Relaxed structures: AgNCO

In AgNCO, a fraction x of the O atoms was replaced by S. Every composition used one cell of 8 atoms with 2 of these sites, and the atoms and the lattice relaxed.

AgNCS (P21/m), unstable to distortion according to a learned potential, relaxed in r2SCAN+D3(BJ) (VASP):
{"group": "P2_1/m", "cell": {"a": 4.121, "b": 6.283, "c": 5.93, "beta": 108.85}, "sites": [["Ag", "2a", 0, 0, 0], ["C", "2e", 0.2543, 0.75, 0.535], ["N", "2e", 0.1375, 0.75, 0.3256], ["S", "2e", 0.4136, 0.75, 0.8253]]}

AgNCS (P21/m), unstable to distortion according to a learned potential, relaxed in rev-vdW-DF2 (VASP):
{"group": "P2_1/m", "cell": {"a": 4.166, "b": 6.323, "c": 5.916, "beta": 109.16}, "sites": [["Ag", "2a", 0, 0, 0], ["C", "2e", 0.2537, 0.75, 0.5314], ["N", "2e", 0.1369, 0.75, 0.3199], ["S", "2e", 0.4129, 0.75, 0.8247]]}

AgNCS (P21/m), unstable to distortion according to a learned potential, relaxed in HSE06+D3 (VASP):
{"group": "P2_1/m", "cell": {"a": 4.119, "b": 6.48, "c": 5.937, "beta": 109.04}, "sites": [["Ag", "2a", 0, 0, 0], ["C", "2e", 0.2577, 0.75, 0.5374], ["N", "2e", 0.1468, 0.75, 0.3294], ["S", "2e", 0.4113, 0.75, 0.8286]]}

AgNCS (P21/m), unstable to distortion according to a learned potential, relaxed in vdW-DF2 (SIESTA):
{"group": "P2_1/m", "cell": {"a": 4.285, "b": 6.997, "c": 6.017, "beta": 109.02}, "sites": [["Ag", "2a", 0, 0, 0], ["C", "2e", 0.2441, 0.75, 0.524], ["N", "2e", 0.1249, 0.75, 0.3112], ["S", "2e", 0.4079, 0.75, 0.8213]]}
